Relaxed structures: CuInHf2O6

One point defect at a time was put into CuInHf2O6: In vacancy; Hf vacancy (site 1 of 2); In-on-Hf antisite (site 1 of 2). The perfect cell has 40 atoms. Its lattice was held, and the atoms relaxed.

CuInHf2O6 (R3), relaxed in r2SCAN+D3(BJ):
{"group": "R3", "cell": {"a": 5.409, "c": 14.614}, "sites": [["Cu", "3a", 0, 0, 0.9012], ["Hf", "3a", 0, 0, 0.3502], ["Hf", "3a", 0, 0, 0.6475], ["In", "3a", 0, 0, 0.1409], ["O", "9b", 0.022, 0.6696, 0.4044], ["O", "9b", 0.026, 0.3883, 0.9157]]}

CuInHf2O6 (R3), relaxed in rVV10:
{"group": "R3", "cell": {"a": 5.489, "c": 14.866}, "sites": [["Cu", "3a", 0, 0, 0.9012], ["Hf", "3a", 0, 0, 0.3501], ["Hf", "3a", 0, 0, 0.6476], ["In", "3a", 0, 0, 0.1403], ["O", "9b", 0.0232, 0.6716, 0.4042], ["O", "9b", 0.0251, 0.3872, 0.916]]}

A neutral In vacancy in CuInHf2O6 (R3), 40-atom cell, spin-polarized, relaxed in r2SCAN+D3(BJ):
{"group": "R3", "cell": {"a": 10.818, "c": 14.614}, "sites": [["Cu", "3a", 0, 0, 0.9122], ["Cu", "9b", 0.0814, 0.5005, 0.8686], ["Hf", "3a", 0, 0, 0.3402], ["Hf", "3a", 0, 0, 0.6438], ["Hf", "9b", 0.0036, 0.5093, 0.6555], ["Hf", "9b", 0.006, 0.4969, 0.3529], ["In", "9b", 0.0038, 0.5025, 0.1424], ["O", "9b", 0.0009, 0.6755, 0.0758], ["O", "9b", 0.0143, 0.2031, 0.081], ["O", "9b", 0.0256, 0.357, 0.5793], ["O", "9b", 0.0404, 0.8565, 0.5835], ["O", "9b", 0.159, 0.0078, 0.7374], ["O", "9b", 0.1621, 0.6854, 0.5896], ["O", "9b", 0.1645, 0.1491, 0.2529], ["O", "9b", 0.1705, 0.495, 0.0688]]}

A neutral In vacancy in CuInHf2O6 (R3), 40-atom cell, spin-polarized, relaxed in rVV10:
{"group": "R3", "cell": {"a": 10.979, "c": 14.866}, "sites": [["Cu", "3a", 0, 0, 0.9122], ["Cu", "9b", 0.0822, 0.2454, 0.1994], ["Hf", "3a", 0, 0, 0.3449], ["Hf", "3a", 0, 0, 0.6427], ["Hf", "9b", 0.0034, 0.5091, 0.6558], ["Hf", "9b", 0.0071, 0.4972, 0.3517], ["In", "9b", 0.0032, 0.5019, 0.1415], ["O", "9b", 0.0011, 0.3093, 0.9123], ["O", "9b", 0.0097, 0.6675, 0.7424], ["O", "9b", 0.0128, 0.2019, 0.079], ["O", "9b", 0.0425, 0.8586, 0.5827], ["O", "9b", 0.1583, 0.0074, 0.7366], ["O", "9b", 0.1624, 0.6849, 0.5898], ["O", "9b", 0.1625, 0.1516, 0.2576], ["O", "9b", 0.1717, 0.4935, 0.0712]]}

A neutral Hf vacancy (site 1 of 2) in CuInHf2O6 (R3), 40-atom cell, spin-polarized, relaxed in r2SCAN+D3(BJ):
{"group": "R3", "cell": {"a": 10.818, "c": 14.614}, "sites": [["Cu", "3a", 0, 0, 0.3427], ["Cu", "9b", 0.1672, 0.8276, 0.7355], ["Hf", "3a", 0, 0, 0.8505], ["Hf", "9b", 0.0125, 0.5088, 0.1489], ["Hf", "9b", 0.0234, 0.5079, 0.8515], ["In", "3a", 0, 0, 0.6368], ["In", "9b", 0.0042, 0.5044, 0.6414], ["O", "9b", 0.0027, 0.1769, 0.5693], ["O", "9b", 0.0033, 0.1568, 0.2592], ["O", "9b", 0.0054, 0.6596, 0.2353], ["O", "9b", 0.0133, 0.3347, 0.0882], ["O", "9b", 0.0241, 0.8224, 0.0781], ["O", "9b", 0.1546, 0.1482, 0.7491], ["O", "9b", 0.1667, 0.6769, 0.0805], ["O", "9b", 0.17, 0.4893, 0.5706]]}

A neutral Hf vacancy (site 1 of 2) in CuInHf2O6 (R3), 40-atom cell, spin-polarized, relaxed in rVV10 (doubtful):
{"group": "R3", "cell": {"a": 10.979, "c": 14.866}, "sites": [["Cu", "3a", 0, 0, 0.3437], ["Cu", "9b", 0.169, 0.8263, 0.7365], ["Hf", "3a", 0, 0, 0.8501], ["Hf", "9b", 0.0118, 0.509, 0.1491], ["Hf", "9b", 0.0224, 0.5067, 0.8513], ["In", "3a", 0, 0, 0.6365], ["In", "9b", 0.005, 0.5045, 0.6403], ["O", "9b", 0.0029, 0.1769, 0.5684], ["O", "9b", 0.0043, 0.1581, 0.2593], ["O", "9b", 0.0057, 0.6787, 0.568], ["O", "9b", 0.0121, 0.3353, 0.0889], ["O", "9b", 0.0256, 0.8243, 0.0778], ["O", "9b", 0.1547, 0.149, 0.7496], ["O", "9b", 0.1657, 0.6769, 0.0807], ["O", "9b", 0.1719, 0.4895, 0.5707]]}

A neutral In-on-Hf antisite (site 1 of 2) in CuInHf2O6 (R3), 40-atom cell, spin-polarized, relaxed in r2SCAN+D3(BJ):
{"group": "R3", "cell": {"a": 10.818, "c": 14.614}, "sites": [["Cu", "3a", 0, 0, 0.3898], ["Cu", "9b", 0.0034, 0.5005, 0.3988], ["Hf", "3a", 0, 0, 0.8499], ["Hf", "9b", 0.0024, 0.5006, 0.1483], ["Hf", "9b", 0.004, 0.5026, 0.851], ["In", "3a", 0, 0, 0.1477], ["In", "3a", 0, 0, 0.6397], ["In", "9b", 0.0022, 0.5028, 0.6417], ["O", "9b", 0.0004, 0.1605, 0.2419], ["O", "9b", 0.0022, 0.6553, 0.2381], ["O", "9b", 0.0081, 0.177, 0.5708], ["O", "9b", 0.0231, 0.8363, 0.0813], ["O", "9b", 0.0256, 0.3446, 0.0836], ["O", "9b", 0.1546, 0.6785, 0.083], ["O", "9b", 0.1552, 0.1396, 0.7483], ["O", "9b", 0.1688, 0.4909, 0.5706]]}

A neutral In-on-Hf antisite (site 1 of 2) in CuInHf2O6 (R3), 40-atom cell, spin-polarized, relaxed in rVV10:
{"group": "R3", "cell": {"a": 10.979, "c": 14.866}, "sites": [["Cu", "3a", 0, 0, 0.3899], ["Cu", "9b", 0.004, 0.5007, 0.3993], ["Hf", "3a", 0, 0, 0.8497], ["Hf", "9b", 0.0022, 0.5005, 0.1483], ["Hf", "9b", 0.0036, 0.5023, 0.851], ["In", "3a", 0, 0, 0.147], ["In", "3a", 0, 0, 0.6391], ["In", "9b", 0.0024, 0.5029, 0.641], ["O", "9b", 0.0018, 0.1615, 0.2424], ["O", "9b", 0.0031, 0.6557, 0.2377], ["O", "9b", 0.0079, 0.1773, 0.5704], ["O", "9b", 0.0227, 0.8352, 0.0814], ["O", "9b", 0.0252, 0.3445, 0.0841], ["O", "9b", 0.1549, 0.6778, 0.0833], ["O", "9b", 0.1556, 0.1397, 0.7486], ["O", "9b", 0.17, 0.4912, 0.5705]]}
